Tetragonal AgSc2In from first principles

AgSc2In was modelled from MgSc2In (P4/mmm) by replacing Mg by Ag.

VASP relaxed the cell in r2SCAN, with PBE PAW potentials (Sc_sv, Ag, In_d), a 450 eV cutoff, Gaussian smearing of 0.1 eV. That geometry also served for the hybrid HSE06 (VASP). A copy was also relaxed with PBEsol (VASP) and the machine-learned potential PET-OMat-S.

Computing times, on virtual CPUs of a shared Intel Xeon server
Method | k-points | One run
r2SCAN (VASP) | 8×8×9 | not given
r2SCAN (GPAW) | 8×8×9 | 4.1 min on 6 CPUs
PBEsol (VASP) | 8×8×9 | not given
LAK (VASP) | 8×8×9 | not given
HSE06 (VASP) | 8×8×8 | not given
HSE12 (VASP) | 8×8×8 | not given
PET-OMat-S | n/a | under 1 s on 1 CPU
One run is the wall time to compute the 4-atom cell from scratch, at fixed geometry with those k-points, plus any analysis of its bands, orbitals and charges, which differs between methods. HSE06 (VASP) takes its exact exchange from every second k-point along each axis. HSE12 (VASP) takes its exact exchange from every second k-point along each axis.

The cell's proportions changed by 29% as it relaxed. HSE06 tends to make a metal's bands too wide and its moments too large, so a GGA is often nearer to measurement. The density of states is a broadened average over interpolated bands, and can be 20% or more from the value at the Fermi level itself.

Property | Method and value
Formation energy (eV/atom) | r2SCAN gives −0.424, PBEsol gives −0.398, PET-OMat-S gives −0.367
Volume per atom (Å³) | r2SCAN gives 21.35, PBEsol gives 20.65, PET-OMat-S gives 21.63
Bulk modulus (GPa) | PBEsol gives 83, PET-OMat-S gives 72
Density of states at E_F (states/eV per atom) | r2SCAN gives 0.85, HSE06 gives 0.52, PBEsol gives 1.08
Shear modulus (GPa) | PBEsol gives 32, PET-OMat-S gives 30
Debye temperature from elasticity (K) | PBEsol gives 273, PET-OMat-S gives 267
Highest phonon at Γ (cm⁻¹) | r2SCAN gives 238, PBEsol gives 238, PET-OMat-S gives 223

It has no band gap in r2SCAN, and the states at the Fermi level are mainly Sc d. It has none in HSE06 or HSE12 either.

At 0 K, r2SCAN finds no imaginary vibration at the zone centre, though PET-OMat-S finds a vibration that is very soft or unstable.

The crystal is tetragonal (P4/mmm). Its primitive cell in POSCAR format:
AgSc2In
1.0
4.9295 0 0
0 4.9295 0
0 0 3.5137
Ag Sc In
1 2 1
Direct
0 0 0
0 0.5 0.5
0.5 0 0.5
0.5 0.5 0